Relaxed structures: MnVO2S2

Hydrostatic pressure was applied to MnVO2S2. The atoms and the lattice relaxed at each pressure.

MnVO2S2 (Pm), at 4 GPa, spin-polarized, relaxed in PBEsol (VASP):
{"group": "Pm", "cell": {"a": 4.989, "b": 2.931, "c": 5.023, "beta": 91.16}, "sites": [["Mn", "1a", 0.0142, 0, 0.0479], ["O", "1a", 0.3235, 0, 0.2756], ["O", "1b", 0.8224, 0.5, 0.2364], ["S", "1a", 0.6524, 0, 0.7479], ["S", "1b", 0.16, 0.5, 0.7685], ["V", "1b", 0.5276, 0.5, 0.4238]]}

MnVO2S2 (Pm), at 8 GPa, spin-polarized, relaxed in PBEsol (VASP):
{"group": "Pm", "cell": {"a": 4.936, "b": 2.907, "c": 4.969, "beta": 90.91}, "sites": [["Mn", "1a", 0.0467, 0, 0.0142], ["O", "1a", 0.2705, 0, 0.3261], ["O", "1b", 0.2408, 0.5, 0.8271], ["S", "1a", 0.7554, 0, 0.6492], ["S", "1b", 0.7605, 0.5, 0.1568], ["V", "1b", 0.426, 0.5, 0.5266]]}

MnVO2S2 (Pm), at 12 GPa, spin-polarized, relaxed in PBEsol (VASP):
{"group": "Pm", "cell": {"a": 4.868, "b": 2.884, "c": 4.953, "beta": 90.73}, "sites": [["Mn", "1a", 0.0457, 0, 0.0139], ["O", "1a", 0.2658, 0, 0.3284], ["O", "1b", 0.2454, 0.5, 0.8312], ["S", "1a", 0.7614, 0, 0.6465], ["S", "1b", 0.7542, 0.5, 0.1542], ["V", "1b", 0.4275, 0.5, 0.5257]]}
